Relaxed structures: SiO2

In SiO2, one Si atom in 12 was replaced by B, Ge or Sb. All runs used one cell of 36 atoms, in which the atoms and the lattice relaxed.

B substituting for Si in SiO2 (Fddd), 1 in 12, spin-polarized, relaxed in PBEsol (Quantum ESPRESSO):
36
Lattice="-7.0451 4.7102 0 -7.0142 -4.6637 0 -0.0155 4.6869 7.3342" pbc="T T T"
O -4.825 -1.761 0.001
O -9.436 1.837 0.029
O -4.548 1.792 0.001
O -6.982 2.904 0.029
O -7.202 -2.956 0.067
O -9.185 -1.677 0.067
B -8.194 -2.316 0.944
Si -5.778 2.306 0.936
Si -10.64 2.435 0.936
O -7.525 -1.335 1.766
O -6.295 1.029 1.767
O -1.847 1.366 1.766
O -10.123 3.712 1.767
O -11.145 1.247 1.899
O -5.273 3.494 1.899
Si -6.949 -0.143 2.665
Si -2.424 0.174 2.665
Si -4.702 4.702 2.799
O -8.142 0.54 3.541
O -8.276 4.201 3.541
O -5.798 -0.72 3.672
O -3.575 0.751 3.672
O -3.526 4.098 3.74
O -5.878 5.307 3.74
Si -9.293 0.047 4.575
Si -4.686 0.015 4.61
Si -7.125 4.694 4.575
O -9.791 1.313 5.439
O -6.627 3.428 5.439
O -5.445 1.089 5.546
O -1.685 3.572 5.538
O -10.973 3.652 5.546
O -7.718 5.833 5.538
Si -6.033 2.304 6.426
Si -10.385 2.437 6.426
Si -8.224 7.058 6.448

Ge substituting for Si in SiO2 (Fddd), 1 in 12, relaxed in PBEsol (Quantum ESPRESSO):
36
Lattice="-7.1173 4.7424 0 -7.1516 -4.7941 0 0.0172 4.7682 7.4238" pbc="T T T"
O -4.728 -1.771 0.033
O -4.785 1.737 0.033
Ge -8.332 -2.414 0.899
Si -10.662 2.319 0.943
Si -5.968 2.389 0.943
O -11.28 1.124 1.831
O -5.35 3.584 1.831
O -7.711 -1.137 1.868
O -1.802 1.102 1.868
O -6.592 1.26 1.907
O -10.038 3.448 1.907
Si -7.167 0.051 2.802
Si -9.463 4.657 2.802
Si -4.739 4.751 2.757
O -5.982 -0.544 3.734
O -3.531 0.51 3.734
O -8.372 0.616 3.74
O -8.258 4.092 3.74
O -3.56 4.137 3.697
O -5.918 5.365 3.697
Si -9.546 -0.042 4.653
Si -4.756 -0.017 4.654
Si -7.084 4.75 4.653
O -1.786 3.558 5.55
O -7.692 5.944 5.55
O -10.168 1.11 5.598
O -5.222 1.236 5.554
O -11.408 3.472 5.554
O -6.462 3.598 5.598
Si -10.769 2.319 6.478
Si -5.86 2.389 6.478
Si -8.298 7.122 6.47
O -7.045 1.677 7.344
O -9.584 3.031 7.344
O -9.474 6.497 7.404
O -7.121 7.748 7.404

Sb substituting for Si in SiO2 (Fddd), 1 in 12, spin-polarized, relaxed in PBEsol (Quantum ESPRESSO):
36
Lattice="-7.0748 4.7428 0 -7.309 -5.0939 0 0.1171 4.9183 7.231" pbc="T T T"
O -4.804 -1.923 0.042
O -4.785 1.689 0.042
Si -10.728 2.115 0.951
Si -5.936 2.394 0.951
Sb -8.449 -2.664 1.266
O -7.543 -0.869 1.415
O -2.047 0.635 1.415
O -11.398 0.858 1.696
O -5.266 3.651 1.696
O -6.506 1.416 2.099
O -10.158 3.093 2.099
Si -4.678 4.801 2.646
Si -7.145 0.059 2.694
Si -9.519 4.45 2.694
O -6.028 -0.652 3.639
O -8.449 0.409 3.596
O -3.561 0.418 3.639
O -8.215 4.1 3.596
O -3.474 4.225 3.58
O -5.881 5.378 3.58
Si -9.614 -0.231 4.528
Si -7.05 4.74 4.528
Si -4.795 -0.117 4.559
O -10.21 0.956 5.441
O -5.246 1.16 5.438
O -11.418 3.349 5.438
O -6.454 3.552 5.441
O -1.714 3.632 5.388
O -7.641 5.97 5.388
Si -10.799 2.16 6.347
Si -5.865 2.349 6.347
Si -8.215 7.173 6.302
O -7.028 1.614 7.226
O -9.636 2.895 7.226
O -9.393 6.548 7.227
O -7.037 7.797 7.227
